Relaxed structures: Ca3PbO

In Ca3PbO, every Pb atom was replaced by Ge or Sn. Each began in the structure of Ca3PbO, and the atoms and the lattice relaxed within its symmetry.

Ca3GeO (Pm-3m), relaxed in r2SCAN+rVV10 (VASP):
{"group": "Pm-3m", "cell": {"a": 4.703}, "sites": [["Ca", "3c", 0, 0.5, 0.5], ["Ge", "1a", 0, 0, 0], ["O", "1b", 0.5, 0.5, 0.5]]}

Ca3SnO (Pm-3m), relaxed in LDA (CP2K):
{"group": "Pm-3m", "cell": {"a": 4.733}, "sites": [["Ca", "3c", 0, 0.5, 0.5], ["O", "1b", 0.5, 0.5, 0.5], ["Sn", "1a", 0, 0, 0]]}

Ca3SnO (Pm-3m), held on the lattice of Ca3PbO, relaxed in r2SCAN (VASP):
{"group": "Pm-3m", "cell": {"a": 4.846}, "sites": [["Ca", "3c", 0, 0.5, 0.5], ["O", "1b", 0.5, 0.5, 0.5], ["Sn", "1a", 0, 0, 0]]}

Ca3SnO (Pm-3m), held on the lattice of Ca3PbO, relaxed in r2SCAN+rVV10 (VASP):
{"group": "Pm-3m", "cell": {"a": 4.836}, "sites": [["Ca", "3c", 0, 0.5, 0.5], ["O", "1b", 0.5, 0.5, 0.5], ["Sn", "1a", 0, 0, 0]]}

Ca3SnO (Pm-3m), held on the lattice of Ca3PbO, relaxed in LDA (CP2K):
{"group": "Pm-3m", "cell": {"a": 4.746}, "sites": [["Ca", "3c", 0, 0.5, 0.5], ["O", "1b", 0.5, 0.5, 0.5], ["Sn", "1a", 0, 0, 0]]}
